Relaxed structures: GeBi2S2Te2

In GeBi2S2Te2, every Bi atom was replaced by As or In. Each began in the structure of GeBi2S2Te2, and the atoms and the lattice relaxed within its symmetry.

GeAs2S2Te2 (Imm2), unstable to distortion according to a learned potential, relaxed in PBE (VASP):
{"group": "Imm2", "cell": {"a": 5.493, "b": 5.723, "c": 11.427}, "sites": [["As", "2a", 0, 0, 0.5135], ["As", "2b", 0, 0.5, 0.7686], ["Ge", "2a", 0, 0, 0.0405], ["S", "2a", 0, 0, 0.2382], ["S", "2b", 0, 0.5, 0.9731], ["Te", "2a", 0, 0, 0.739], ["Te", "2b", 0, 0.5, 0.4771]]}

GeIn2S2Te2 (Imm2), held on the lattice of GeBi2S2Te2, relaxed in PBE (VASP):
{"group": "Imm2", "cell": {"a": 5.764, "b": 6.171, "c": 12.221}, "sites": [["Ge", "2a", 0, 0, 0.0454], ["In", "2a", 0, 0, 0.506], ["In", "2b", 0, 0.5, 0.759], ["S", "2a", 0, 0, 0.2303], ["S", "2b", 0, 0.5, 0.9697], ["Te", "2a", 0, 0, 0.7381], ["Te", "2b", 0, 0.5, 0.5015]]}
